Relaxed structures: Si7Ge

One point defect at a time was put into Si7Ge: Ge vacancy; Si vacancy (next to 4 Si); Ge-on-Si antisite (next to 1 Ge and 3 Si). The perfect cell has 32 atoms. Its lattice was held, and the atoms relaxed.

A neutral Ge vacancy in Si7Ge (P-43m), 32-atom cell, spin-polarized, relaxed in r2SCAN (GPAW):
{"group": "I-43m", "cell": {"a": 10.951}, "sites": [["Ge", "6b", 0, 0, 0.5], ["Si", "8c", 0.1203, 0.1203, 0.1203], ["Si", "24g", 0.0003, 0.2475, 0.7525], ["Si", "24g", 0.1266, 0.3726, 0.3726]]}

A neutral Si vacancy (next to 4 Si) in Si7Ge (P-43m), 32-atom cell, relaxed in r2SCAN (GPAW):
{"group": "I-42m", "cell": {"a": 10.951, "c": 10.951}, "sites": [["Ge", "8i", 0.2309, 0.2309, 0.4982], ["Si", "2a", 0, 0, 0], ["Si", "4c", 0, 0.5, 0], ["Si", "8i", 0.097, 0.097, 0.3634], ["Si", "8i", 0.1326, 0.1326, 0.8815], ["Si", "16j", 0.0007, 0.2482, 0.7568], ["Si", "16j", 0.1209, 0.3714, 0.6263]]}

A neutral Ge-on-Si antisite (next to 1 Ge and 3 Si) in Si7Ge (P-43m), 32-atom cell, relaxed in r2SCAN (GPAW):
{"group": "R3m", "cell": {"a": 15.488, "c": 9.484}, "sites": [["Ge", "3a", 0, 0, 0.4974], ["Ge", "3a", 0, 0, 0.7538], ["Ge", "9b", 0.1668, 0.3336, 0.083], ["Si", "9b", 0.0827, 0.1653, 0.167], ["Si", "9b", 0.0846, 0.1692, 0.4154], ["Si", "9b", 0.1667, 0.3333, 0.8307], ["Si", "9b", 0.1668, 0.0834, 0.0837], ["Si", "9b", 0.1687, 0.0844, 0.8349], ["Si", "18c", 0.0003, 0.25, 0.75], ["Si", "18c", 0.0018, 0.2514, 0.5008]]}
